Ti2MoCN2 (I4mm)

Ti2MoCN2 was modelled from Ti2VCN2 (I4mm; itself made from TiN by substitution) by replacing V by Mo.

The geometry is from r2SCAN (our DFT code, 500 eV cutoff) under symmetry constraints. Values from PBEsol (our DFT code) follow a separate relaxation.

Computing times, on virtual CPUs of a shared Intel Xeon (Granite Rapids) server
Method | k-points | One run
r2SCAN (our DFT code) | 12×12×12 | 2.9 min on 1 CPU
r2SCAN (VASP) | 12×12×12 | not given
PBEsol (our DFT code) | 12×12×12 | 58 s on 1 CPU
r2SCAN+SOC (our DFT code) | 12×12×12 | 8.8 min on 1 CPU
One run is the wall time to compute the 6-atom cell from scratch, at fixed geometry with those k-points, plus any analysis of its bands, orbitals and charges, which differs between methods.

A machine-learned potential finds that this structure, once disturbed, distorts and gains at least 16 meV per atom. The formation energy's elemental references include diamond-cubic C. The plasma energy is the unscreened one, from the bands' slopes on the Fermi surface, which was sampled on a fine grid of its own, and not on the k-mesh. It is not the plasmon's energy, which is shifted by transitions between bands. Among metals that have been measured, Drude fits to optical data mostly come within 10% of such values for simple and noble metals. They are up to about 40% lower for transition metals and their compounds, and lower still for strongly correlated ones. The mean over directions is a root mean square, and can be far from the value in any one direction: here the values in the basal plane and along c differ by a factor of up to 3.2. The product ρλ of resistivity and mean free path follows from the Fermi surface alone, which was sampled on a fine grid of its own, and not on the k-mesh. It assumes one mean free path λ for all electrons, and gives neither ρ nor λ by itself. The smaller it is, the less resistivity a thin film's or wire's surfaces add. As a guide to real films it is rough: among metals that have been measured, fits to resistivity against thickness match it for some, and are larger for most, at times tenfold. The mean over directions is a harmonic one, and can be far from the value in any one direction: here the values in the basal plane and along c differ by a factor of up to 6.3.

Property | r2SCAN | PBEsol
Formation energy (eV/atom) | −1.140 | −1.124
Volume per atom (Å³) | 9.89 | 9.67
Drude plasma energy (mean over directions), in eV | 6.25 | 6.40
Resistivity times mean free path, ρλ (mean over directions), in 10⁻¹⁶ Ω m² | 7.92 | 7.63

It has no band gap in r2SCAN, and the states at the Fermi level are mainly Mo d and Ti d.

At 0 K, PBEsol finds no imaginary vibration at the zone centre, though the machine-learned potential PET-OMat-S finds it unstable, with imaginary vibration in a supercell of 24 atoms (down to 225i cm⁻¹).

The crystal is tetragonal (I4mm). Its primitive cell in fractional coordinates:
a, b, c = 3.025, 3.025, 6.827 Å; α, β, γ = 102.8°, 77.2°, 90°
C 0.8301 0.1699 0.3398
N 0.1672 0.8328 0.6655
N 0.5029 0.4971 0.9943
Ti 0.3356 0.6644 0.3289
Ti 0.674 0.326 0.6519
Mo 0.9902 0.0098 0.0196